InAl2GaAsBi3 (Pm)

This crystal was derived from InAl3AsSb3 (Pm; itself made from AlSb by substitution) by replacing 33.3% of the Al by Ga in an ordered pattern, then replacing Sb by Bi.

Our DFT code relaxed the cell in r2SCAN, with our DFT code's soft PAW datasets, plane waves to 500 eV, Gaussian smearing of 0.02 eV. That geometry also served for MVS (VASP). A copy was also relaxed with PBEsol (our DFT code) and the machine-learned potential PET-MAD-S 1.6.

Computing times, on virtual CPUs of a shared Intel Xeon server
Method | k-points | One run
r2SCAN (our DFT code) | 4×6×4 | 2.7 min on 2 CPUs
PBEsol (our DFT code) | 4×6×4 | 2.1 min on 2 CPUs
MVS (VASP) | 4×6×4 | not given
r2SCAN+D4 (our DFT code) | 4×6×4 | 2.3 min on 1 CPU
HSE06 (VASP) | 2×3×2 | not given
PET-MAD-S 1.6 | n/a | 1.7 s on 1 CPU
One run is the wall time to compute the 8-atom cell from scratch, at fixed geometry with those k-points, plus any analysis of its bands, orbitals and charges, which differs between methods.

Spin-orbit coupling is left out of the properties listed below, though the crystal holds Bi. MVS is the meta-GGA “made very simple”, a forerunner of SCAN.

Property | r2SCAN | PBEsol | PET-MAD-S 1.6 | MVS
Band gap (eV) | 0.00 | 0.00 | n/a | 0.34
Formation energy (eV/atom) | −0.102 | 0.019 | −0.106 | n/a
Volume per atom (Å³) | 31.09 | 30.80 | 31.09 | n/a
Bulk modulus (GPa) | n/a | 45 | 46 | n/a
Shear modulus (GPa) | n/a | 19 | 24 | n/a
Debye temperature from elasticity (K) | n/a | 185 | 206 | n/a
Highest TO phonon at Γ (cm⁻¹) | 308 | 303 | 311 | n/a

It has no band gap in r2SCAN.

At 0 K, r2SCAN finds no imaginary vibration at the zone centre.

The crystal is monoclinic (Pm). Its primitive cell in JSON:
{"lattice_angstrom": [[7.7293, 0.0, 0.009], [0.0, 4.4283, 0.0], [-2.568, 0.0, 7.2638]], "species": ["Ga", "Al", "Al", "As", "In", "Bi", "Bi", "Bi"], "fractional": [[0.0034, 0.0, 0.0017], [0.4878, 0.0, 0.5138], [0.4899, 0.5, 0.9764], [0.3888, 0.5, 0.6288], [0.0209, 0.5, 0.5065], [0.3764, 0.0, 0.126], [0.8647, 0.0, 0.6336], [0.8682, 0.5, 0.1131]]}